Relaxed structures: Fe2Co3Ni3

In Fe2Co3Ni3, a fraction x of the Ni atoms was replaced by Pd. Every composition used one cell of 16 atoms with 6 of these sites, and the atoms and the lattice relaxed.

Fe2Co3Ni3 (P-1), spin-polarized, relaxed in PBEsol:
{"group": "P-1", "cell": {"a": 2.453, "b": 4.285, "c": 8.176, "alpha": 95.07, "beta": 98.61, "gamma": 90.0}, "sites": [["Co", "1c", 0, 0.5, 0], ["Co", "2i", 0.3761, 0.627, 0.7518], ["Fe", "2i", 0.2508, 0.2489, 0.5015], ["Ni", "1d", 0.5, 0, 0], ["Ni", "2i", 0.1242, 0.8736, 0.2486]]}

Fe2Co3Ni3 (P-1), spin-polarized, relaxed in r2SCAN:
{"group": "P-1", "cell": {"a": 2.469, "b": 4.379, "c": 8.235, "alpha": 84.38, "beta": 81.5, "gamma": 89.9}, "sites": [["Co", "1c", 0, 0.5, 0], ["Co", "2i", 0.3772, 0.6306, 0.247], ["Fe", "2i", 0.2521, 0.2489, 0.4957], ["Ni", "1d", 0.5, 0, 0], ["Ni", "2i", 0.1227, 0.8749, 0.7534]]}

Fe2Co3NiPd2 (P-1), spin-polarized, relaxed in PBEsol:
{"group": "P-1", "cell": {"a": 2.575, "b": 4.422, "c": 8.428, "alpha": 93.9, "beta": 98.75, "gamma": 90.0}, "sites": [["Co", "1c", 0, 0.5, 0], ["Co", "2i", 0.3782, 0.6303, 0.7561], ["Fe", "2i", 0.2474, 0.2586, 0.4945], ["Ni", "1d", 0.5, 0, 0], ["Pd", "2i", 0.1254, 0.8693, 0.251]]}

Fe2Co3Pd3 (P-1), spin-polarized, relaxed in PBEsol:
{"group": "P-1", "cell": {"a": 2.674, "b": 4.378, "c": 8.628, "alpha": 95.59, "beta": 98.89, "gamma": 90.02}, "sites": [["Co", "1c", 0, 0.5, 0], ["Co", "2i", 0.382, 0.3164, 0.7643], ["Fe", "2i", 0.2368, 0.7414, 0.4735], ["Pd", "1d", 0.5, 0, 0], ["Pd", "2i", 0.1352, 0.1953, 0.2701]]}

Fe2Co3Pd3 (P-1), spin-polarized, relaxed in r2SCAN (doubtful: it relaxed to a cell whose proportions differ from the given one's by over 8%):
{"group": "P-1", "cell": {"a": 2.849, "b": 4.296, "c": 8.689, "alpha": 81.31, "beta": 80.58, "gamma": 89.99}, "sites": [["Co", "1c", 0, 0.5, 0], ["Co", "2i", 0.3766, 0.3219, 0.2466], ["Fe", "2i", 0.2401, 0.7453, 0.5197], ["Pd", "1d", 0.5, 0, 0], ["Pd", "2i", 0.1341, 0.1879, 0.732]]}
